Relaxed structures: Ge4S3Se5

Films of Ge4S3Se5 with (100) faces were cut to different thicknesses. Each has the bulk's composition, and bare surfaces. Indices refer to the conventional cell of the ordered crystal (C2). The in-plane lattice was held at the bulk's, and all atoms relaxed.

The (100) surface of Ge4S3Se5 (C2), 5.1 Å film, relaxed in PBE (GPAW):
12
Lattice="11.11 0 0 0 5.9237 0 0 0 17.9185" pbc="T T F"
Se 0.26 1.178 7.154
Se 4.48 1.178 7.153
Se 7.925 1.056 8.959
Ge 5.766 2.15 8.959
Ge 10.084 2.15 8.96
S 2.37 4.188 8.959
S 6.065 4.334 8.957
S 9.785 4.334 8.962
Ge 0.595 5.569 8.96
Ge 4.145 5.569 8.959
Se 0.26 1.178 10.766
Se 4.48 1.178 10.765

The (100) surface of Ge4S3Se5 (C2), 10.2 Å film, relaxed in PBE (GPAW):
24
Lattice="11.11 0 0 0 5.9237 0 0 0 23.0198" pbc="T T F"
Se 3.261 0.155 6.36
Se 1.365 1.173 7.589
S 6.111 4.194 7.927
Ge 4.304 5.472 8.39
Ge 10.417 2.321 9.092
Se 8.194 1.37 9.209
Ge 1.047 5.531 9.414
S 2.784 4.137 9.472
S 10.122 4.52 9.512
Ge 6.346 2.787 9.69
Se 4.565 1.22 10.113
Se 0.887 1.183 11.273
Se 6.222 4.144 11.747
Se 2.545 4.181 12.907
Ge 0.764 5.749 13.33
S 4.325 1.175 13.548
S 8.098 1.558 13.508
Ge 6.063 2.569 13.606
Se 10.026 4.331 13.811
Ge 7.803 5.283 13.928
Ge 2.806 2.51 14.63
S 0.999 1.232 15.093
Se 5.745 4.135 15.43
Se 3.849 3.117 16.66

The (100) surface of Ge4S3Se5 (C2), 15.3 Å film, relaxed in PBE (GPAW):
36
Lattice="11.11 0 0 0 5.9237 0 0 0 28.121" pbc="T T F"
Se 3.142 0.088 6.361
Se 1.271 1.113 7.611
S 5.939 4.066 7.806
Ge 4.188 5.368 8.378
Se 8.135 1.31 8.902
Ge 10.329 2.294 9.058
Ge 0.952 5.474 9.441
Ge 6.271 2.65 9.549
S 2.662 4.046 9.458
S 10.02 4.473 9.539
Se 4.514 1.11 10.099
Se 0.846 1.131 11.298
Se 6.393 4.083 11.473
Se 2.771 4.228 12.858
S 8.205 1.275 13.03
Ge 6.497 2.709 13.43
Ge 0.994 5.757 13.37
S 4.74 1.407 14.061
Se 10.295 4.35 14.061
Ge 2.983 2.709 14.691
Ge 8.486 5.757 14.751
S 1.275 1.275 15.092
Se 6.708 4.228 15.263
Se 3.087 4.083 16.648
Se 8.633 1.131 16.824
Se 4.966 1.11 18.022
Ge 3.208 2.65 18.572
S 10.57 4.473 18.582
S 6.817 4.046 18.663
Ge 8.528 5.474 18.68
Ge 10.261 2.294 19.063
Se 1.345 1.31 19.219
Ge 5.292 5.368 19.743
S 3.541 4.066 20.315
Se 8.208 1.113 20.51
Se 6.337 0.088 21.76
